Relaxed structures: Y2Ru3Cu

Biaxial strain was applied to Y2Ru3Cu in the (0001) plane. Positive strain is tensile. Indices refer to the conventional cell of the ordered crystal (R-3m). On the cubic axes of the simpler crystal in which Cu and Ru aren't told apart, (0001) is of the type {111}. The atoms and the rest of the lattice relaxed, so that the only stress is the imposed one.

Y2Ru3Cu (R-3m), relaxed in r2SCAN (VASP):
{"group": "R-3m", "cell": {"a": 5.25, "c": 13.064}, "sites": [["Cu", "3a", 0, 0, 0], ["Ru", "9d", 0, 0.5, 0.5], ["Y", "6c", 0, 0, 0.378]]}

Y2Ru3Cu (R-3m), +1.2% biaxial strain in the (0001) plane, relaxed in r2SCAN (VASP):
{"group": "R-3m", "cell": {"a": 5.313, "c": 12.924}, "sites": [["Cu", "3a", 0, 0, 0], ["Ru", "9d", 0, 0.5, 0.5], ["Y", "6c", 0, 0, 0.3773]]}

Y2Ru3Cu (R-3m), +1.2% biaxial strain in the (0001) plane, relaxed in PBEsol (VASP):
{"group": "R-3m", "cell": {"a": 5.271, "c": 12.78}, "sites": [["Cu", "3a", 0, 0, 0], ["Ru", "9d", 0, 0.5, 0.5], ["Y", "6c", 0, 0, 0.3768]]}

Y2Ru3Cu (R-3m), +2.4% biaxial strain in the (0001) plane, relaxed in r2SCAN (VASP):
{"group": "R-3m", "cell": {"a": 5.376, "c": 12.781}, "sites": [["Cu", "3a", 0, 0, 0], ["Ru", "9d", 0, 0.5, 0.5], ["Y", "6c", 0, 0, 0.3763]]}

Y2Ru3Cu (R-3m), +2.4% biaxial strain in the (0001) plane, relaxed in PBEsol (VASP):
{"group": "R-3m", "cell": {"a": 5.334, "c": 12.644}, "sites": [["Cu", "3a", 0, 0, 0], ["Ru", "9d", 0, 0.5, 0.5], ["Y", "6c", 0, 0, 0.3759]]}

Y2Ru3Cu (R-3m), +3.6% biaxial strain in the (0001) plane, relaxed in r2SCAN (VASP):
{"group": "R-3m", "cell": {"a": 5.439, "c": 12.64}, "sites": [["Cu", "3a", 0, 0, 0], ["Ru", "9d", 0, 0.5, 0.5], ["Y", "6c", 0, 0, 0.3753]]}

Y2Ru3Cu (R-3m), +3.6% biaxial strain in the (0001) plane, relaxed in PBEsol (VASP):
{"group": "R-3m", "cell": {"a": 5.396, "c": 12.51}, "sites": [["Cu", "3a", 0, 0, 0], ["Ru", "9d", 0, 0.5, 0.5], ["Y", "6c", 0, 0, 0.375]]}

Y2Ru3Cu (R-3m), +3.6% biaxial strain in the (0001) plane, other dimensions held, relaxed in r2SCAN (VASP):
{"group": "R-3m", "cell": {"a": 5.439, "c": 13.065}, "sites": [["Cu", "3a", 0, 0, 0], ["Ru", "9d", 0, 0.5, 0.5], ["Y", "6c", 0, 0, 0.3771]]}

Y2Ru3Cu (R-3m), +3.6% biaxial strain in the (0001) plane, other dimensions held, relaxed in PBEsol (VASP):
{"group": "R-3m", "cell": {"a": 5.396, "c": 12.919}, "sites": [["Cu", "3a", 0, 0, 0], ["Ru", "9d", 0, 0.5, 0.5], ["Y", "6c", 0, 0, 0.3765]]}
